Relaxed structures: CaAg2O4

In CaAg2O4, every O atom was replaced by S or Se. Each began in the structure of CaAg2O4, and the atoms and the lattice relaxed within its symmetry.

CaAg2O4 (I41/a), relaxed in BEEF-vdW (VASP):
{"group": "I4_1/a", "origin": 2, "cell": {"a": 6.067, "c": 10.238}, "sites": [["Ag", "8d", 0, 0, 0.5], ["Ca", "4a", 0, 0.25, 0.125], ["O", "16f", 0.1517, 0.0462, 0.3235]]}

CaAg2O4 (I41/a), relaxed in r2SCAN+D3(BJ) (our DFT code):
{"group": "I4_1/a", "origin": 2, "cell": {"a": 5.903, "c": 10.031}, "sites": [["Ag", "8d", 0, 0, 0.5], ["Ca", "4a", 0, 0.25, 0.125], ["O", "16f", 0.1481, 0.0469, 0.323]]}

CaAg2O4 (I41/a), relaxed in WC (SIESTA):
{"group": "I4_1/a", "origin": 2, "cell": {"a": 5.921, "c": 10.078}, "sites": [["Ag", "8d", 0, 0, 0.5], ["Ca", "4a", 0, 0.25, 0.125], ["O", "16f", 0.1485, 0.0504, 0.3219]]}

CaAg2S4 (I41/a), relaxed in BEEF-vdW (VASP):
{"group": "I4_1/a", "origin": 2, "cell": {"a": 7.187, "c": 12.048}, "sites": [["Ag", "8d", 0, 0, 0.5], ["Ca", "4a", 0, 0.25, 0.125], ["S", "16f", 0.1533, 0.0481, 0.3219]]}

CaAg2S4 (I41/a), relaxed in r2SCAN+D3(BJ) (our DFT code):
{"group": "I4_1/a", "origin": 2, "cell": {"a": 6.974, "c": 11.951}, "sites": [["Ag", "8d", 0, 0, 0.5], ["Ca", "4a", 0, 0.25, 0.125], ["S", "16f", 0.147, 0.049, 0.3219]]}

CaAg2S4 (I41/a), relaxed in WC (SIESTA):
{"group": "I4_1/a", "origin": 2, "cell": {"a": 6.91, "c": 12.06}, "sites": [["Ag", "8d", 0, 0, 0.5], ["Ca", "4a", 0, 0.25, 0.125], ["S", "16f", 0.1442, 0.0547, 0.3211]]}

CaAg2Se4 (I41/a), relaxed in BEEF-vdW (VASP) (doubtful: it relaxed to a cell whose proportions differ from the given one's by over 8%):
{"group": "I4_1/a", "origin": 2, "cell": {"a": 7.973, "c": 11.754}, "sites": [["Ag", "8d", 0, 0, 0.5], ["Ca", "4a", 0, 0.25, 0.125], ["Se", "16f", 0.1803, 0.0493, 0.3161]]}

CaAg2Se4 (I41/a), relaxed in r2SCAN+D3(BJ) (our DFT code):
{"group": "I4_1/a", "origin": 2, "cell": {"a": 7.342, "c": 12.418}, "sites": [["Ag", "8d", 0, 0, 0.5], ["Ca", "4a", 0, 0.25, 0.125], ["Se", "16f", 0.1517, 0.0522, 0.3207]]}

CaAg2Se4 (I41/a), relaxed in WC (SIESTA):
{"group": "I4_1/a", "origin": 2, "cell": {"a": 7.235, "c": 12.689}, "sites": [["Ag", "8d", 0, 0, 0.5], ["Ca", "4a", 0, 0.25, 0.125], ["Se", "16f", 0.1456, 0.0598, 0.3205]]}
